Relaxed structures: HfO2

In strained HfO2, one Hf atom in 8 was replaced by Y, Nb or Ta. All runs used one cell of 24 atoms, in which the atoms and the lattice normal to the strained plane relaxed.

HfO2 (P42/nmc), under -2% of biaxial strain in the (001) plane, relaxed in PBEsol (Quantum ESPRESSO):
{"group": "P4_2/nmc", "origin": 2, "cell": {"a": 3.481, "c": 5.202}, "sites": [["Hf", "2b", 0.25, 0.75, 0.75], ["O", "4d", 0.25, 0.25, 0.4556]]}

Nb substituting for Hf in HfO2 (P42/nmc), under -2% of biaxial strain in the (001) plane, 1 in 8, spin-polarized, relaxed in PBEsol (Quantum ESPRESSO):
{"group": "I-4m2", "cell": {"a": 6.962, "c": 10.359}, "sites": [["Hf", "2b", 0, 0, 0.5], ["Hf", "4f", 0, 0.5, 0.0007], ["Hf", "8h", 0.2495, 0.2505, 0.25], ["Nb", "2a", 0, 0, 0], ["O", "8i", 0, 0.2435, 0.8975], ["O", "8i", 0, 0.2453, 0.3956], ["O", "8i", 0, 0.2579, 0.1457], ["O", "8i", 0, 0.259, 0.6464]]}

Ta substituting for Hf in HfO2 (P42/nmc), under -2% of biaxial strain in the (001) plane, 1 in 8, spin-polarized, relaxed in PBEsol (Quantum ESPRESSO):
{"group": "I-4m2", "cell": {"a": 6.962, "c": 10.354}, "sites": [["Hf", "2b", 0, 0, 0.5], ["Hf", "4f", 0, 0.5, 0.0005], ["Hf", "8h", 0.2496, 0.2504, 0.25], ["O", "8i", 0, 0.2445, 0.8973], ["O", "8i", 0, 0.2459, 0.3955], ["O", "8i", 0, 0.256, 0.1451], ["O", "8i", 0, 0.2578, 0.6465], ["Ta", "2a", 0, 0, 0]]}
